Relaxed structures: Ba2CuAgGe6

In Ba2CuAgGe6, every Ag atom was replaced by Ni, Pd, Ir or Pt. Each began in the structure of Ba2CuAgGe6, and the atoms and the lattice relaxed within its symmetry.

Ba2CuAgGe6 (Amm2), relaxed in OFR2 (VASP):
{"group": "Amm2", "cell": {"a": 6.46, "b": 6.496, "c": 10.242}, "sites": [["Ag", "2b", 0.5, 0, 0.1405], ["Ba", "2a", 0, 0, 0.0055], ["Ba", "2b", 0.5, 0, 0.4962], ["Cu", "2a", 0, 0, 0.6412], ["Ge", "2a", 0, 0, 0.3941], ["Ge", "2b", 0.5, 0, 0.8843], ["Ge", "8f", 0.2398, 0.2403, 0.7529]]}

Ba2CuAgGe6 (Amm2), relaxed in rev-vdW-DF2 (CP2K):
{"group": "Amm2", "cell": {"a": 6.646, "b": 6.661, "c": 10.501}, "sites": [["Ag", "2b", 0.5, 0, 0.1389], ["Ba", "2a", 0, 0, 0.0065], ["Ba", "2b", 0.5, 0, 0.497], ["Cu", "2a", 0, 0, 0.6421], ["Ge", "2a", 0, 0, 0.3964], ["Ge", "2b", 0.5, 0, 0.8848], ["Ge", "8f", 0.2402, 0.2404, 0.752]]}

Ba2CuNiGe6 (Amm2), relaxed in PBEsol (our DFT code):
{"group": "Amm2", "cell": {"a": 6.342, "b": 6.312, "c": 10.025}, "sites": [["Ba", "2a", 0, 0, 0.9944], ["Ba", "2b", 0.5, 0, 0.4995], ["Cu", "2a", 0, 0, 0.6448], ["Ge", "2a", 0, 0, 0.3953], ["Ge", "2b", 0.5, 0, 0.904], ["Ge", "8f", 0.2573, 0.2438, 0.2472], ["Ni", "2b", 0.5, 0, 0.1468]]}

Ba2CuNiGe6 (Amm2), relaxed in HSE06 (our DFT code):
{"group": "Amm2", "cell": {"a": 6.386, "b": 6.341, "c": 10.221}, "sites": [["Ba", "2a", 0, 0, 0.995], ["Ba", "2b", 0.5, 0, 0.5012], ["Cu", "2a", 0, 0, 0.6434], ["Ge", "2a", 0, 0, 0.3925], ["Ge", "2b", 0.5, 0, 0.9022], ["Ge", "8f", 0.2592, 0.2423, 0.2479], ["Ni", "2b", 0.5, 0, 0.1478]]}

Ba2CuPdGe6 (Amm2), relaxed in PBEsol (our DFT code):
{"group": "Amm2", "cell": {"a": 6.407, "b": 6.388, "c": 10.162}, "sites": [["Ba", "2a", 0, 0, 0.9992], ["Ba", "2b", 0.5, 0, 0.4965], ["Cu", "2a", 0, 0, 0.6431], ["Ge", "2a", 0, 0, 0.3957], ["Ge", "2b", 0.5, 0, 0.8948], ["Ge", "8f", 0.2484, 0.2469, 0.7499], ["Pd", "2b", 0.5, 0, 0.1444]]}

Ba2CuPdGe6 (Amm2), relaxed in HSE06 (our DFT code):
{"group": "Amm2", "cell": {"a": 6.439, "b": 6.407, "c": 10.404}, "sites": [["Ba", "2a", 0, 0, 0.0004], ["Ba", "2b", 0.5, 0, 0.4978], ["Cu", "2a", 0, 0, 0.6413], ["Ge", "2a", 0, 0, 0.3926], ["Ge", "2b", 0.5, 0, 0.8942], ["Ge", "8f", 0.2499, 0.2477, 0.7508], ["Pd", "2b", 0.5, 0, 0.1442]]}

Ba2CuIrGe6 (Amm2), relaxed in PBEsol (our DFT code):
{"group": "Amm2", "cell": {"a": 6.386, "b": 6.418, "c": 10.107}, "sites": [["Ba", "2a", 0, 0, 0.9937], ["Ba", "2b", 0.5, 0, 0.498], ["Cu", "2a", 0, 0, 0.6446], ["Ge", "2a", 0, 0, 0.3962], ["Ge", "2b", 0.5, 0, 0.9012], ["Ge", "8f", 0.253, 0.2466, 0.2487], ["Ir", "2b", 0.5, 0, 0.145]]}

Ba2CuIrGe6 (Amm2), relaxed in HSE06 (our DFT code):
{"group": "Amm2", "cell": {"a": 6.44, "b": 6.473, "c": 10.226}, "sites": [["Ba", "2a", 0, 0, 0.9926], ["Ba", "2b", 0.5, 0, 0.4994], ["Cu", "2a", 0, 0, 0.644], ["Ge", "2a", 0, 0, 0.3924], ["Ge", "2b", 0.5, 0, 0.9025], ["Ge", "8f", 0.2565, 0.2437, 0.2493], ["Ir", "2b", 0.5, 0, 0.1456]]}

Ba2CuPtGe6 (Amm2), relaxed in PBEsol (our DFT code):
{"group": "Amm2", "cell": {"a": 6.42, "b": 6.409, "c": 10.114}, "sites": [["Ba", "2a", 0, 0, 0.9976], ["Ba", "2b", 0.5, 0, 0.4964], ["Cu", "2a", 0, 0, 0.6432], ["Ge", "2a", 0, 0, 0.3954], ["Ge", "2b", 0.5, 0, 0.8959], ["Ge", "8f", 0.2488, 0.2479, 0.75], ["Pt", "2b", 0.5, 0, 0.1452]]}

Ba2CuPtGe6 (Amm2), relaxed in LDA (GPAW):
{"group": "Amm2", "cell": {"a": 6.375, "b": 6.37, "c": 10.025}, "sites": [["Ba", "2a", 0, 0, 0.9979], ["Ba", "2b", 0.5, 0, 0.4968], ["Cu", "2a", 0, 0, 0.6434], ["Ge", "2a", 0, 0, 0.3955], ["Ge", "2b", 0.5, 0, 0.8954], ["Ge", "8f", 0.2484, 0.2479, 0.7498], ["Pt", "2b", 0.5, 0, 0.1454]]}

Ba2CuPtGe6 (Amm2), relaxed in OFR2 (VASP):
{"group": "Amm2", "cell": {"a": 6.433, "b": 6.428, "c": 10.118}, "sites": [["Ba", "2a", 0, 0, 0.998], ["Ba", "2b", 0.5, 0, 0.4969], ["Cu", "2a", 0, 0, 0.6435], ["Ge", "2a", 0, 0, 0.3942], ["Ge", "2b", 0.5, 0, 0.8951], ["Ge", "8f", 0.2489, 0.2481, 0.75], ["Pt", "2b", 0.5, 0, 0.1459]]}

Ba2CuPtGe6 (Amm2), relaxed in HSE06 (our DFT code):
{"group": "Amm2", "cell": {"a": 6.46, "b": 6.445, "c": 10.278}, "sites": [["Ba", "2a", 0, 0, 0.9973], ["Ba", "2b", 0.5, 0, 0.4973], ["Cu", "2a", 0, 0, 0.6424], ["Ge", "2a", 0, 0, 0.3927], ["Ge", "2b", 0.5, 0, 0.8966], ["Ge", "8f", 0.2507, 0.2498, 0.7504], ["Pt", "2b", 0.5, 0, 0.1456]]}

Ba2CuPtGe6 (Amm2), relaxed in rev-vdW-DF2 (CP2K):
{"group": "Amm2", "cell": {"a": 6.601, "b": 6.6, "c": 10.342}, "sites": [["Ba", "2a", 0, 0, 0.9984], ["Ba", "2b", 0.5, 0, 0.4976], ["Cu", "2a", 0, 0, 0.6439], ["Ge", "2a", 0, 0, 0.3953], ["Ge", "2b", 0.5, 0, 0.8973], ["Ge", "8f", 0.2501, 0.2492, 0.7488], ["Pt", "2b", 0.5, 0, 0.1457]]}

Ba2CuNiGe6 (Amm2), held on the lattice of Ba2CuAgGe6, relaxed in r2SCAN (our DFT code):
{"group": "Amm2", "cell": {"a": 6.515, "b": 6.542, "c": 10.381}, "sites": [["Ba", "2a", 0, 0, 0.9927], ["Ba", "2b", 0.5, 0, 0.5017], ["Cu", "2a", 0, 0, 0.6478], ["Ge", "2a", 0, 0, 0.3913], ["Ge", "2b", 0.5, 0, 0.9004], ["Ge", "8f", 0.259, 0.2401, 0.2471], ["Ni", "2b", 0.5, 0, 0.1511]]}

Ba2CuNiGe6 (Amm2), held on the lattice of Ba2CuAgGe6, relaxed in PBEsol (our DFT code):
{"group": "Amm2", "cell": {"a": 6.45, "b": 6.479, "c": 10.224}, "sites": [["Ba", "2a", 0, 0, 0.9931], ["Ba", "2b", 0.5, 0, 0.4999], ["Cu", "2a", 0, 0, 0.6463], ["Ge", "2a", 0, 0, 0.3939], ["Ge", "2b", 0.5, 0, 0.9037], ["Ge", "8f", 0.2583, 0.2422, 0.247], ["Ni", "2b", 0.5, 0, 0.1489]]}

Ba2CuNiGe6 (Amm2), held on the lattice of Ba2CuAgGe6, relaxed in HSE06 (our DFT code):
{"group": "Amm2", "cell": {"a": 6.49, "b": 6.517, "c": 10.473}, "sites": [["Ba", "2a", 0, 0, 0.9934], ["Ba", "2b", 0.5, 0, 0.5021], ["Cu", "2a", 0, 0, 0.6456], ["Ge", "2a", 0, 0, 0.3903], ["Ge", "2b", 0.5, 0, 0.8998], ["Ge", "8f", 0.2604, 0.24, 0.2477], ["Ni", "2b", 0.5, 0, 0.1515]]}
